Triclinic Na2CdSnSeS3 from first principles

This crystal was built from Na2CdSnS4 (C2) by replacing 25% of the S by Se in an ordered pattern.

r2SCAN: meta-GGA DFT (our DFT code), gave the structure
HSE06: hybrid DFT (VASP), at the r2SCAN geometry
PBEsol: plane-wave DFT (our DFT code), relaxed for itself

Computing times, on virtual CPUs of a shared AMD EPYC server
Method | k-points | One run
r2SCAN (our DFT code) | 5×5×5 | 2.1 min on 1 CPU
PBEsol (our DFT code) | 5×5×5 | 76 s on 1 CPU
r2SCAN+D3(BJ) (our DFT code) | 5×5×5 | 77 s on 1 CPU
HSE06 (VASP) | 3×3×3 | not given
DSH (VASP) | 3×3×3 | not given
One run is the wall time to compute the 8-atom cell from scratch, at fixed geometry with those k-points, plus any analysis of its bands, orbitals and charges, which differs between methods. One run of DSH (VASP) leaves out the run for its permittivity.

The formation energy's elemental references include the S8 molecule.

{"space_group": "P1 (No. 1)", "abc_angstrom": [6.497, 6.557, 6.891], "angles": [117.39, 117.93, 90.49], "sites": [["Na", "1a", 0.009, 0.0095, 0.0401], ["Na", "1a", 0.7423, 0.2619, 0.5033], ["Se", "1a", 0.1684, 0.1206, 0.7705], ["S", "1a", 0.5968, 0.6449, 0.7629], ["S", "1a", 0.9047, 0.4263, 0.2684], ["S", "1a", 0.3746, 0.8427, 0.2699], ["Cd", "1a", 0.5191, 0.5182, 0.0255], ["Sn", "1a", 0.264, 0.7546, 0.517]]}

Property | Method and value
Band gap (eV) | r2SCAN gives 2.28, HSE06 gives 2.84, PBEsol gives 1.72
Formation energy (eV/atom) | r2SCAN gives −0.948, PBEsol gives −0.769
Volume per atom (Å³) | r2SCAN gives 27.59, PBEsol gives 27.14
Mean static permittivity | r2SCAN gives 7.5, PBEsol gives 8.2
Bulk modulus (GPa) | PBEsol gives 26

In r2SCAN the gap is direct; the valence edge is mainly S p and Se p. The hybrid DSH in the program VASP disagrees on the band gap, giving 3.68 eV. VdW-DF3-opt1 in the program Quantum ESPRESSO has no result, as its relaxation didn't settle in 14 steps.

At 0 K, r2SCAN finds no imaginary vibration at the zone centre.